Trigonal TiPtSi4 from first principles

This crystal was derived from TiNiSi4 (R-3m; itself made from NiSi2 by substitution) by replacing Ni by Pt.

Structure relaxed by PBEsol in the program Quantum ESPRESSO. Relaxed separately: the machine-learned potential PET-OMat-S.

Computing times, on virtual CPUs of a shared server
Method | k-points | One run
PBEsol (Quantum ESPRESSO) | 13×13×13 | 3.4 min on 8 CPUs
LAK (VASP) | 13×13×13 | not given
PET-OMat-S | n/a | under 1 s on 1 CPU
One run is the wall time to compute the 6-atom cell from scratch, at fixed geometry with those k-points, plus any analysis of its bands, orbitals and charges, which differs between methods.

The density of states is a broadened average over interpolated bands, and can be 20% or more from the value at the Fermi level itself.

Trigonal, R-3m (No. 166, hexagonal axes), with a = 3.725 Å, c = 23.577 Å
Si 6c (0, 0, 0.3885), 6c (0, 0, 0.1055)
Ti 3b (0, 0, 1/2)
Pt 3a (0, 0, 0)

At 0 K, PET-OMat-S finds no imaginary vibration in a supercell of 24 atoms.

Property | PBEsol | PET-OMat-S
Formation energy (eV/atom) | −0.425 | −0.363
Volume per atom (Å³) | 15.74 | 16.20
Bulk modulus (GPa) | n/a | 121
Density of states at E_F (states/eV per atom) | 0.35 | n/a

It has no band gap in PBEsol.